Crystal record: Cu2Al2S3O (Pm)

Cu2Al2S3O was built from CuAlO2 (R-3m) by replacing 75% of the O by S in an ordered pattern.

Method
Our DFT code relaxed the cell in r2SCAN, with our DFT code's soft PAW datasets, plane waves to 500 eV, Gaussian smearing of 0.02 eV. That geometry also served for the hybrid HSE06 (VASP). A copy was also relaxed with PBEsol (our DFT code).

Computing times, on virtual CPUs of a shared AMD EPYC server
Method | k-points | One run
r2SCAN (our DFT code) | 9×6×5 | 82 s on 1 CPU
PBEsol (our DFT code) | 9×6×5 | 66 s on 1 CPU
r2SCAN (our DFT code, second run) | 9×6×5 | 46 s on 1 CPU
HSE06 (VASP) | 5×3×3 | not given
DSH (VASP) | 5×3×3 | not given
One run is the wall time to compute the 8-atom cell from scratch, at fixed geometry with those k-points, plus any analysis of its bands, orbitals and charges, which differs between methods. One run of DSH (VASP) leaves out the run for its permittivity.

An atom moved by 1.1 Å as the cell relaxed, so its bonds may not be those that it was built with. The cell's proportions changed by 26% as it relaxed. The formation energy's elemental references include the S8 molecule.

Structure
{"space_group": "Pm (No. 6)", "abc_angstrom": [5.824, 3.384, 6.674], "angles": [90, 112.92, 90], "sites": [["S", "1a", 0.7349, 0, 0.7165], ["S", "1b", 0.2395, 0.5, 0.7091], ["S", "1a", 0.2107, 0, 0.2835], ["O", "1b", 0.734, 0.5, 0.3459], ["Al", "1b", 0.4969, 0.5, 0.4954], ["Al", "1a", 0.9276, 0, 0.4689], ["Cu", "1a", 0.1514, 0, 0.9354], ["Cu", "1b", 0.5049, 0.5, 0.0452]]}

Stability
At 0 K, r2SCAN finds no imaginary vibration at the zone centre.

Properties
Band gap (eV): r2SCAN gives 1.07, HSE06 gives 1.78, PBEsol gives 0.68
Formation energy (eV/atom): r2SCAN gives −1.093, PBEsol gives −0.990
Volume per atom (Å³): r2SCAN gives 15.14, PBEsol gives 14.91
Mean static permittivity: r2SCAN gives 13.0

In r2SCAN the gap is indirect; the valence edge is mainly S p and Cu d. The hybrid DSH in the program VASP disagrees on the band gap, giving 2.29 eV.